Magnetic moments of Co3InGaO6 (Cm)

The starting structure is that of Zn3InGaO6 (R3m), with Zn replaced by Co.

VASP relaxed the atoms and the lattice in PBE+U, with PBE PAW potentials (O, Co, Ga_d, In_d), a 520 eV cutoff, Gaussian smearing of 0.05 eV, U = 3.32 eV on Co d and 7×4×2 k-points along the computed cell's own vectors. r2SCAN was run once at that geometry, with no U, from the same starting spins. The spins are collinear and spin–orbit coupling is left out, so no moment has an orbital part. An atom's moment is the part within a sphere round it, so the atoms' moments needn't add up to the cell's. In a test, such moments on V to Ni lay typically 0.2 to 0.4 μB from measured ordered moments. In a test, a search of spin orders like the one below ended with antiparallel spins for three in four known antiferromagnets, and with parallel ones for seven in eight ferromagnets.

Computing times, on virtual CPUs of a shared server
Method | k-points | Work | Runs | Total CPU time
PBE+U (VASP) | 7×4×2 | 1 cell of 22 atoms, relaxed | 8 | 14 h
r2SCAN (VASP) | 7×4×2 | 1 cell of 22 atoms, fixed geometry | 1 | 2.5 h
A total includes any relaxation, mostly from another method's geometry, and further runs for band edges, spin states, other properties or references, whose cells and meshes can differ.

The relaxed crystal lies within 0.1 Å of the higher symmetry R3m. In a test of crystals so near a higher symmetry, about one in twenty had stopped over 1 meV per atom short of its minimum. The PBE+U formation energy is against the pure elements, each relaxed by the same method but with no U on Co. It includes the fitted corrections of Wang et al. (2021) that the Materials Project uses: −0.687 eV for each O and −1.638 eV for each Co. In a test on known compounds, such values lay typically 0.05 eV per atom from measured enthalpies, and over 0.18 in one case of ten. It doesn't show whether the crystal is stable against other compounds.

Net spin moment of the 22-atom cell: PBE+U gives 0.00 μB, r2SCAN gives 0.00 μB
Formation energy: PBE+U gives −1.684 eV/atom
Volume: PBE+U gives 12.19 Å³ per atom

In PBE+U the state given has antiparallel spins that cancel, and a gap at the computed k-points. Its spins started with sizes of 4 μB on Co. The cell was doubled to hold this order. The crystal was first relaxed from a start with parallel spins, and two other patterns of signs were then tried at that geometry. The lower lay 43 meV per atom of Co below the first state, so it was relaxed in its turn and is the one given. The first had parallel spins, with a net moment of 18.00 μB for this cell. An order that wasn't tried may lie lower. The relaxation kept the symmetry of the atoms and their starting spins. Any distortions of under 0.02 Å were then averaged out. The crystal started in the space group R3m and ended in Cm. That change may belong to this one state at 0 K, and need not be seen in a sample.

The crystal is monoclinic (Cm). Its 22-atom cell in POSCAR format:
Co3InGaO6
1.0
3.351 0 0
0 -5.8027 0.0002
0 1.9347 -13.7912
O Co Ga In
12 6 2 2
Direct
0.5 0.415 0.7387
0 0.0879 0.2685
0 0.1833 0.5542
0.5 0.3027 0.4119
0.5 0.1951 0.0838
0 0.3089 0.9251
0 0.915 0.7387
0.5 0.5879 0.2685
0.5 0.6833 0.5542
0 0.8027 0.4119
0 0.6951 0.0838
0.5 0.8089 0.9251
0 0.2613 0.781
0.5 0.2428 0.2274
0.5 0.3653 0.5944
0.5 0.7613 0.781
0 0.7428 0.2274
0 0.8653 0.5944
0 0.1358 0.411
0.5 0.6358 0.411
0 0.0019 0.004
0.5 0.5019 0.004

Spin moments in μB, in the same order of atoms:
PBE+U: −0.01 0.04 −0.04 0.00 0.04 0.04 0.01 −0.04 0.04 0.00 −0.04 −0.04 2.66 2.67 −2.66 −2.66 −2.67 2.66 0.00 0.00 0.00 0.00
r2SCAN: −0.01 0.05 −0.05 0.00 0.06 0.05 0.01 −0.05 0.05 0.00 −0.06 −0.05 2.58 2.61 −2.58 −2.58 −2.61 2.58 0.00 0.00 0.00 0.00